Relaxed structures: GeBi2S2Te2

Hydrostatic pressure was applied to GeBi2S2Te2. The atoms and the lattice relaxed at each pressure.

GeBi2S2Te2 (Imm2), unstable to distortion according to a learned potential, relaxed in r2SCAN+rVV10+SOC (our DFT code):
{"group": "Imm2", "cell": {"a": 5.703, "b": 6.136, "c": 11.973}, "sites": [["Bi", "2a", 0, 0, 0.5119], ["Bi", "2b", 0, 0.5, 0.7599], ["Ge", "2a", 0, 0, 0.0358], ["S", "2a", 0, 0, 0.2241], ["S", "2b", 0, 0.5, 0.9854], ["Te", "2a", 0, 0, 0.7508], ["Te", "2b", 0, 0.5, 0.4821]]}

GeBi2S2Te2 (Imm2), unstable to distortion according to a learned potential, relaxed in vdW-DF-cx (SIESTA):
{"group": "Imm2", "cell": {"a": 5.761, "b": 6.127, "c": 11.869}, "sites": [["Bi", "2a", 0, 0, 0.5084], ["Bi", "2b", 0, 0.5, 0.7576], ["Ge", "2a", 0, 0, 0.0345], ["S", "2a", 0, 0, 0.2322], ["S", "2b", 0, 0.5, 0.9889], ["Te", "2a", 0, 0, 0.7522], ["Te", "2b", 0, 0.5, 0.4763]]}

GeBi2S2Te2 (Imm2), at 2 GPa, relaxed in r2SCAN (our DFT code):
{"group": "Imm2", "cell": {"a": 5.675, "b": 6.065, "c": 11.77}, "sites": [["Bi", "2a", 0, 0, 0.5091], ["Bi", "2b", 0, 0.5, 0.7578], ["Ge", "2a", 0, 0, 0.0349], ["S", "2a", 0, 0, 0.2279], ["S", "2b", 0, 0.5, 0.9877], ["Te", "2a", 0, 0, 0.7509], ["Te", "2b", 0, 0.5, 0.4816]]}

GeBi2S2Te2 (Imm2), at 2 GPa, relaxed in PBEsol (our DFT code):
{"group": "Imm2", "cell": {"a": 5.625, "b": 5.988, "c": 11.486}, "sites": [["Bi", "2a", 0, 0, 0.5069], ["Bi", "2b", 0, 0.5, 0.7552], ["Ge", "2a", 0, 0, 0.0321], ["S", "2a", 0, 0, 0.2326], ["S", "2b", 0, 0.5, 0.9919], ["Te", "2a", 0, 0, 0.7562], ["Te", "2b", 0, 0.5, 0.475]]}

GeBi2S2Te2 (Imm2), at 2 GPa, relaxed in r2SCAN+rVV10+SOC (our DFT code):
{"group": "Imm2", "cell": {"a": 5.651, "b": 6.045, "c": 11.66}, "sites": [["Bi", "2a", 0, 0, 0.5093], ["Bi", "2b", 0, 0.5, 0.7582], ["Ge", "2a", 0, 0, 0.0333], ["S", "2a", 0, 0, 0.2271], ["S", "2b", 0, 0.5, 0.9907], ["Te", "2a", 0, 0, 0.7541], ["Te", "2b", 0, 0.5, 0.4772]]}

GeBi2S2Te2 (Imm2), at 2 GPa, relaxed in vdW-DF-cx (SIESTA):
{"group": "Imm2", "cell": {"a": 5.706, "b": 6.043, "c": 11.6}, "sites": [["Bi", "2a", 0, 0, 0.5062], ["Bi", "2b", 0, 0.5, 0.7557], ["Ge", "2a", 0, 0, 0.0327], ["S", "2a", 0, 0, 0.2352], ["S", "2b", 0, 0.5, 0.9934], ["Te", "2a", 0, 0, 0.7552], ["Te", "2b", 0, 0.5, 0.4716]]}

GeBi2S2Te2 (Imm2), at 4 GPa, relaxed in r2SCAN (our DFT code):
{"group": "Imm2", "cell": {"a": 5.626, "b": 5.993, "c": 11.531}, "sites": [["Bi", "2a", 0, 0, 0.5073], ["Bi", "2b", 0, 0.5, 0.7566], ["Ge", "2a", 0, 0, 0.0329], ["S", "2a", 0, 0, 0.2302], ["S", "2b", 0, 0.5, 0.9919], ["Te", "2a", 0, 0, 0.7536], ["Te", "2b", 0, 0.5, 0.4775]]}

GeBi2S2Te2 (Imm2), at 4 GPa, relaxed in PBEsol (our DFT code):
{"group": "Imm2", "cell": {"a": 5.576, "b": 5.922, "c": 11.293}, "sites": [["Bi", "2a", 0, 0, 0.5055], ["Bi", "2b", 0, 0.5, 0.7539], ["Ge", "2a", 0, 0, 0.0309], ["S", "2a", 0, 0, 0.2349], ["S", "2b", 0, 0.5, 0.9956], ["Te", "2a", 0, 0, 0.7583], ["Te", "2b", 0, 0.5, 0.4709]]}

GeBi2S2Te2 (Imm2), at 4 GPa, relaxed in r2SCAN+rVV10+SOC (our DFT code):
{"group": "Imm2", "cell": {"a": 5.604, "b": 5.972, "c": 11.438}, "sites": [["Bi", "2a", 0, 0, 0.5074], ["Bi", "2b", 0, 0.5, 0.7569], ["Ge", "2a", 0, 0, 0.0317], ["S", "2a", 0, 0, 0.2296], ["S", "2b", 0, 0.5, 0.9947], ["Te", "2a", 0, 0, 0.7562], ["Te", "2b", 0, 0.5, 0.4735]]}

GeBi2S2Te2 (Imm2), at 4 GPa, relaxed in vdW-DF-cx (SIESTA):
{"group": "Imm2", "cell": {"a": 5.656, "b": 5.977, "c": 11.414}, "sites": [["Bi", "2a", 0, 0, 0.505], ["Bi", "2b", 0, 0.5, 0.7544], ["Ge", "2a", 0, 0, 0.0313], ["S", "2a", 0, 0, 0.237], ["S", "2b", 0, 0.5, 0.997], ["Te", "2a", 0, 0, 0.7572], ["Te", "2b", 0, 0.5, 0.468]]}

GeBi2S2Te2 (Imm2), at 6 GPa, relaxed in r2SCAN (our DFT code):
{"group": "Imm2", "cell": {"a": 5.581, "b": 5.933, "c": 11.349}, "sites": [["Bi", "2a", 0, 0, 0.5059], ["Bi", "2b", 0, 0.5, 0.7556], ["Ge", "2a", 0, 0, 0.0314], ["S", "2a", 0, 0, 0.2321], ["S", "2b", 0, 0.5, 0.9953], ["Te", "2a", 0, 0, 0.7555], ["Te", "2b", 0, 0.5, 0.4742]]}

GeBi2S2Te2 (Imm2), at 6 GPa, relaxed in PBEsol (our DFT code):
{"group": "Imm2", "cell": {"a": 5.532, "b": 5.864, "c": 11.143}, "sites": [["Bi", "2a", 0, 0, 0.5044], ["Bi", "2b", 0, 0.5, 0.7528], ["Ge", "2a", 0, 0, 0.0299], ["S", "2a", 0, 0, 0.2367], ["S", "2b", 0, 0.5, 0.9987], ["Te", "2a", 0, 0, 0.7598], ["Te", "2b", 0, 0.5, 0.4677]]}

GeBi2S2Te2 (Imm2), at 6 GPa, relaxed in r2SCAN+rVV10+SOC (our DFT code):
{"group": "Imm2", "cell": {"a": 5.561, "b": 5.912, "c": 11.27}, "sites": [["Bi", "2a", 0, 0, 0.506], ["Bi", "2b", 0, 0.5, 0.7557], ["Ge", "2a", 0, 0, 0.0306], ["S", "2a", 0, 0, 0.2314], ["S", "2b", 0, 0.5, 0.9979], ["Te", "2a", 0, 0, 0.7578], ["Te", "2b", 0, 0.5, 0.4705]]}

GeBi2S2Te2 (Imm2), at 6 GPa, relaxed in vdW-DF-cx (SIESTA):
{"group": "Imm2", "cell": {"a": 5.606, "b": 5.917, "c": 11.263}, "sites": [["Bi", "2a", 0, 0, 0.5041], ["Bi", "2b", 0, 0.5, 0.7532], ["Ge", "2a", 0, 0, 0.0303], ["S", "2a", 0, 0, 0.2385], ["S", "2b", 0, 0.5, 0], ["Te", "2a", 0, 0, 0.7587], ["Te", "2b", 0, 0.5, 0.4651]]}
